Relaxed structures: Zn4SnGeO8

One point defect at a time was put into Zn4SnGeO8: O vacancy (next to 1 Ge and 3 Zn); Zn vacancy (6-fold site); Sn-on-Zn antisite (6-fold site). The perfect cell has 28 atoms. Its lattice was held, and the atoms relaxed.

Zn4SnGeO8 (C2/m), relaxed in r2SCAN:
{"group": "C2/m", "cell": {"a": 10.485, "b": 5.923, "c": 6.067, "beta": 125.09}, "sites": [["Ge", "2b", 0, 0.5, 0], ["O", "4i", 0.2194, 0.5, 0.2284], ["O", "4i", 0.2345, 0.5, 0.7139], ["O", "8j", 0.0004, 0.2734, 0.7645], ["Sn", "2d", 0, 0.5, 0.5], ["Zn", "4f", 0.25, 0.25, 0.5], ["Zn", "4i", 0.1414, 0, 0.8958]]}

Zn4SnGeO8 (C2/m), relaxed in r2SCAN+D3(BJ)-ATM:
{"group": "C2/m", "cell": {"a": 10.465, "b": 5.907, "c": 6.056, "beta": 125.11}, "sites": [["Ge", "2b", 0, 0.5, 0], ["O", "4i", 0.2196, 0.5, 0.2286], ["O", "4i", 0.2347, 0.5, 0.7143], ["O", "8j", 0.0003, 0.2731, 0.7644], ["Sn", "2d", 0, 0.5, 0.5], ["Zn", "4f", 0.25, 0.25, 0.5], ["Zn", "4i", 0.1412, 0, 0.8954]]}

A neutral O vacancy (next to 1 Ge and 3 Zn) in Zn4SnGeO8 (C2/m), 28-atom cell, relaxed in r2SCAN:
27
Lattice="0 -5.9226 0 -5.2647 2.9613 -0.0405 1.8461 -2.9613 -9.8714" pbc="T T T"
Zn -0.782 -7.399 -9.886
Zn -0.782 -4.446 -9.886
O -1.854 -2.961 -8.88
O 1.029 -7.25 -8.722
O -1.447 -5.923 -8.651
O 1.029 -4.595 -8.722
Zn -3.304 0 -8.379
Sn 0.14 -5.923 -7.366
Zn -1.725 -2.961 -6.882
O -0.66 -4.472 -6.187
O -0.66 -1.451 -6.187
O -3.541 -2.961 -6.136
Ge -1.851 0 -5.034
Zn 0.878 -7.333 -4.823
Zn 0.878 -4.512 -4.823
O -0.298 -5.923 -3.913
O -2.681 -4.494 -3.69
O 0.199 -2.961 -3.728
O -2.681 -1.429 -3.69
Zn -1.634 -2.961 -3.018
Sn -3.495 0 -2.473
Zn -0.138 -5.923 -1.943
O -4.449 -1.354 -1.185
O -1.924 0 -1.194
O -4.449 1.354 -1.185
O -1.565 -2.961 -1.027
Ge -5.257 0 -0.058

A neutral O vacancy (next to 1 Ge and 3 Zn) in Zn4SnGeO8 (C2/m), 28-atom cell, relaxed in PBEsol:
27
Lattice="0 -5.9206 0 -5.2695 2.9603 -0.0338 1.8604 -2.9603 -9.8847" pbc="T T T"
Zn -0.771 -7.396 -9.898
Zn -0.771 -4.445 -9.898
O -1.836 -2.96 -8.883
O 1.037 -7.255 -8.732
O -1.441 -5.921 -8.666
O 1.037 -4.586 -8.732
Zn -3.294 0 -8.375
Sn 0.147 -5.921 -7.373
Zn -1.724 -2.96 -6.892
O -0.664 -4.47 -6.186
O -0.664 -1.451 -6.186
O -3.534 -2.96 -6.133
Ge -1.846 0 -5.043
Zn 0.883 -7.328 -4.826
Zn 0.883 -4.513 -4.826
O -0.277 -5.921 -3.909
O -2.672 -4.49 -3.702
O 0.201 -2.96 -3.739
O -2.672 -1.431 -3.702
Zn -1.628 -2.96 -3.017
Sn -3.491 0 -2.474
Zn -0.138 -5.921 -1.946
O -4.448 -1.362 -1.183
O -1.918 0 -1.187
O -4.448 1.362 -1.183
O -1.574 -2.96 -1.031
Ge -5.261 0 -0.053

A neutral O vacancy (next to 1 Ge and 3 Zn) in Zn4SnGeO8 (C2/m), 28-atom cell, relaxed in r2SCAN+D3(BJ)-ATM:
27
Lattice="0 -5.9075 0 -5.2537 2.9537 -0.0393 1.8444 -2.9537 -9.8545" pbc="T T T"
Zn -0.779 -7.38 -9.869
Zn -0.779 -4.435 -9.869
O -1.847 -2.954 -8.862
O 1.029 -7.234 -8.705
O 1.029 -4.581 -8.705
O -1.445 -5.907 -8.635
Zn -3.296 0 -8.336
Sn 0.141 -5.907 -7.355
Zn -1.722 -2.954 -6.871
O -0.663 -4.462 -6.174
O -0.663 -1.446 -6.174
O -3.533 -2.954 -6.125
Ge -1.849 0 -5.034
Zn 0.878 -7.315 -4.817
Zn 0.878 -4.5 -4.817
O -0.299 -5.907 -3.909
O -2.671 -4.482 -3.689
O 0.199 -2.954 -3.722
O -2.671 -1.426 -3.689
Zn -1.628 -2.954 -3.013
Sn -3.484 0 -2.47
Zn -0.134 -5.907 -1.941
O -4.438 -1.352 -1.184
O -1.916 0 -1.192
O -4.438 1.352 -1.184
O -1.562 -2.954 -1.026
Ge -5.245 0 -0.057

A neutral Zn vacancy (6-fold site) in Zn4SnGeO8 (C2/m), 28-atom cell, spin-polarized, relaxed in r2SCAN:
27
Lattice="0 -5.9226 0 -5.2647 2.9613 -0.0405 1.8461 -2.9613 -9.8714" pbc="T T T"
O -1.856 -2.861 -8.822
O 1.037 -7.246 -8.695
O -1.547 -6.098 -8.668
O 1.051 -4.615 -8.727
Zn -3.356 -0.02 -8.049
Sn 0.032 -5.858 -7.472
Zn -1.837 -2.907 -6.841
O -3.67 -2.946 -6.179
O -0.903 -4.559 -6.135
O -0.865 -1.312 -6.097
O -3.295 -0.014 -6.011
Ge -1.709 0 -4.956
Zn 0.923 -4.442 -4.936
Zn 0.923 -1.481 -4.936
O -0.123 -5.909 -3.901
O -2.553 -4.611 -3.815
O -2.515 -1.364 -3.777
O 0.251 -2.976 -3.733
Zn -1.582 -3.016 -3.071
Sn -3.451 -0.064 -2.44
Zn -0.062 -5.903 -1.863
O -4.47 -1.308 -1.184
O -1.872 0.175 -1.244
O -4.456 1.323 -1.217
O -1.563 -3.062 -1.09
Ge 0 -2.961 0
Zn -2.632 1.481 -0.02

A neutral Zn vacancy (6-fold site) in Zn4SnGeO8 (C2/m), 28-atom cell, spin-polarized, relaxed in PBEsol:
27
Lattice="0 -5.9206 0 -5.2695 2.9603 -0.0338 1.8604 -2.9603 -9.8847" pbc="T T T"
O -1.845 -2.855 -8.84
O 1.047 -7.251 -8.695
O -1.53 -6.062 -8.702
O 1.071 -4.598 -8.727
Zn -3.328 -0.016 -8.056
Sn 0.038 -5.848 -7.485
Zn -1.838 -2.902 -6.877
O -3.661 -2.944 -6.169
O -0.899 -4.546 -6.137
O -0.86 -1.316 -6.107
O -3.304 -0.012 -6.016
Ge -1.705 0 -4.959
Zn 0.93 -4.44 -4.942
Zn 0.93 -1.48 -4.942
O -0.105 -5.909 -3.903
O -2.549 -4.605 -3.812
O -2.51 -1.375 -3.782
O 0.252 -2.977 -3.75
Zn -1.571 -3.019 -3.042
Sn -3.447 -0.073 -2.434
Zn -0.081 -5.904 -1.862
O -4.48 -1.323 -1.192
O -1.879 0.141 -1.217
O -4.456 1.331 -1.223
O -1.564 -3.065 -1.079
Ge 0 -2.96 0
Zn -2.635 1.48 -0.017

A neutral Zn vacancy (6-fold site) in Zn4SnGeO8 (C2/m), 28-atom cell, spin-polarized, relaxed in r2SCAN+D3(BJ)-ATM:
27
Lattice="0 -5.9075 0 -5.2537 2.9537 -0.0393 1.8444 -2.9537 -9.8545" pbc="T T T"
O -1.847 -2.856 -8.806
O 1.035 -7.227 -8.679
O -1.544 -6.076 -8.657
O 1.048 -4.598 -8.716
Zn -3.35 -0.018 -8.034
Sn 0.032 -5.839 -7.461
Zn -1.83 -2.899 -6.831
O -3.659 -2.938 -6.168
O -0.901 -4.544 -6.121
O -0.862 -1.308 -6.087
O -3.289 -0.013 -6.002
Zn 0.922 -4.431 -4.927
Zn 0.922 -1.477 -4.927
Ge -1.705 0 -4.947
O -0.121 -5.895 -3.892
O -2.547 -4.599 -3.807
O -2.509 -1.364 -3.772
O 0.25 -2.97 -3.725
Zn -1.579 -3.009 -3.063
Sn -3.442 -0.069 -2.433
Zn -0.059 -5.89 -1.859
O -4.457 -1.31 -1.178
O -1.865 0.169 -1.237
O -4.444 1.32 -1.214
O -1.562 -3.052 -1.088
Ge 0 -2.954 0
Zn -2.627 1.477 -0.02

A neutral Sn-on-Zn antisite (6-fold site) in Zn4SnGeO8 (C2/m), 28-atom cell, relaxed in r2SCAN:
28
Lattice="0 -5.9226 0 -5.2647 2.9613 -0.0405 1.8461 -2.9613 -9.8714" pbc="T T T"
O -1.57 -5.906 -8.665
O -1.597 -2.987 -8.736
O 0.821 -7.391 -8.562
O 0.79 -4.466 -8.536
Zn -3.406 0.019 -7.904
Sn 0.054 -5.989 -7.349
Zn -1.768 -2.997 -6.788
O -3.606 -2.964 -6.173
O -0.877 -4.625 -6.09
O -0.903 -1.356 -6.067
O -3.287 0 -5.974
Ge -1.709 0 -4.956
Zn 0.923 -4.442 -4.936
Zn 0.923 -1.481 -4.936
O -0.131 -5.922 -3.938
O -2.515 -4.566 -3.845
O -2.542 -1.298 -3.822
O 0.187 -2.958 -3.739
Zn -1.65 -2.925 -3.124
Sn -3.473 0.066 -2.563
Zn -0.013 -5.941 -2.008
O -4.208 -1.456 -1.376
O -4.24 1.468 -1.35
O -1.821 -2.936 -1.176
O -1.848 -0.016 -1.247
Ge 0 -2.961 0
Sn -2.632 -1.481 -0.02
Zn -2.632 1.481 -0.02

A neutral Sn-on-Zn antisite (6-fold site) in Zn4SnGeO8 (C2/m), 28-atom cell, relaxed in PBEsol:
28
Lattice="0 -5.9206 0 -5.2695 2.9603 -0.0338 1.8604 -2.9603 -9.8847" pbc="T T T"
O -1.563 -5.911 -8.674
O -1.597 -2.979 -8.745
O 0.85 -7.383 -8.59
O 0.822 -4.467 -8.555
Zn -3.394 0.023 -7.906
Sn 0.07 -5.989 -7.357
Zn -1.763 -2.998 -6.798
O -3.593 -2.964 -6.168
O -0.865 -4.616 -6.098
O -0.893 -1.365 -6.074
O -3.292 0 -5.979
Ge -1.705 0 -4.959
Zn 0.93 -4.44 -4.942
Zn 0.93 -1.48 -4.942
O -0.117 -5.92 -3.939
O -2.516 -4.555 -3.845
O 0.183 -2.957 -3.751
O -2.544 -1.304 -3.821
Zn -1.646 -2.922 -3.12
Sn -3.479 0.069 -2.561
Zn -0.015 -5.944 -2.013
O -4.231 -1.453 -1.363
O -4.259 1.463 -1.328
O -1.812 -2.942 -1.174
O -1.846 -0.01 -1.245
Ge 0 -2.96 0
Sn -2.635 -1.48 -0.017
Zn -2.635 1.48 -0.017

A neutral Sn-on-Zn antisite (6-fold site) in Zn4SnGeO8 (C2/m), 28-atom cell, relaxed in r2SCAN+D3(BJ)-ATM:
28
Lattice="0 -5.9075 0 -5.2537 2.9537 -0.0393 1.8444 -2.9537 -9.8545" pbc="T T T"
O -1.592 -2.978 -8.718
O -1.566 -5.892 -8.65
O 0.822 -7.374 -8.549
O 0.791 -4.454 -8.521
Zn -3.395 0.017 -7.889
Sn 0.057 -5.975 -7.336
Zn -1.762 -2.99 -6.775
O -3.594 -2.957 -6.161
O -0.873 -4.612 -6.079
O -0.9 -1.355 -6.055
O -3.28 0 -5.964
Zn 0.922 -4.431 -4.927
Zn 0.922 -1.477 -4.927
Ge -1.705 0 -4.947
O -0.129 -5.907 -3.93
O -2.51 -4.552 -3.839
O -2.537 -1.295 -3.815
O 0.185 -2.951 -3.733
Zn -1.648 -2.917 -3.119
Sn -3.466 0.068 -2.558
Zn -0.014 -5.925 -2.005
O -4.2 -1.453 -1.373
O -4.232 1.467 -1.345
O -1.818 -2.929 -1.176
O -1.843 -0.015 -1.244
Ge 0 -2.954 0
Sn -2.627 -1.477 -0.02
Zn -2.627 1.477 -0.02
